Crystal record: BeCd2O3 (Cmc21)

The starting structure is a calculated one from the Alexandria database (agm003432718).

Method
Structure relaxed by HSE06 in our DFT code. Relaxed separately: r2SCAN (our DFT code) and the machine-learned potential SevenNet-l3i5.

Computing times, on virtual CPUs of a shared AMD EPYC server
Method | k-points | One run
HSE06 (our DFT code) | 5×5×5 | 1.7 min on 2 CPUs
HSE06 (VASP) | 3×3×3 | not given
r2SCAN (our DFT code) | 5×5×5 | 44 s on 1 CPU
r2SCAN+D3(BJ)-ATM (our DFT code) | 5×5×5 | 26 s on 1 CPU
HSE12 (our DFT code) | 3×3×3 | 63 s on 1 CPU
SevenNet-l3i5 | n/a | under 1 s on 1 CPU
One run is the wall time to compute the 12-atom cell from scratch, at fixed geometry with those k-points, plus any analysis of its bands, orbitals and charges, which differs between methods. Semilocal runs correct the energies, forces and stresses of HSE06 (VASP) and HSE12 (our DFT code) for a coarse k-mesh, and a single run's time leaves them out.

Properties
Property | Method and value
Band gap (eV) | HSE06 gives 2.20, r2SCAN gives 1.19
Formation energy (eV/atom) | HSE06 gives −1.591, r2SCAN gives −1.748, SevenNet-l3i5 gives −1.555
Volume per atom (Å³) | HSE06 gives 12.06, r2SCAN gives 12.05, SevenNet-l3i5 gives 12.53
Bulk modulus (GPa) | SevenNet-l3i5 gives 123
Harmonic-mean electron mass (m_e) | r2SCAN gives 0.251
Harmonic-mean hole mass (m_e) | r2SCAN gives 1.37

In HSE06 the gap is indirect; the conduction edge is mainly Cd s, O s and O p. PBEsol in our DFT code disagrees on the harmonic-mean hole mass, giving 2.18 m_e.

Stability
At 0 K, PBEsol in our DFT code finds no imaginary vibration at the zone centre.

Structure
The crystal is orthorhombic (Cmc21). Its primitive cell in extended XYZ format, in Å:
12
Lattice="5.0276 -2.8776 0 5.0276 2.8776 0 0 0 5.0001" pbc="T T T"
Be 5.028 0.874 2.593
Be 5.028 -0.874 0.093
O 5.028 0.516 4.213
O 5.028 -0.516 1.713
O 6.406 1.762 2.254
O 3.649 -1.762 4.754
O 3.649 1.762 2.254
O 6.406 -1.762 4.754
Cd 6.592 1.806 0.007
Cd 3.463 -1.806 2.507
Cd 3.463 1.806 0.007
Cd 6.592 -1.806 2.507

Be has 4 O at 1.65 to 1.67 Å; Cd has 4 O at 2.18 to 2.25 Å.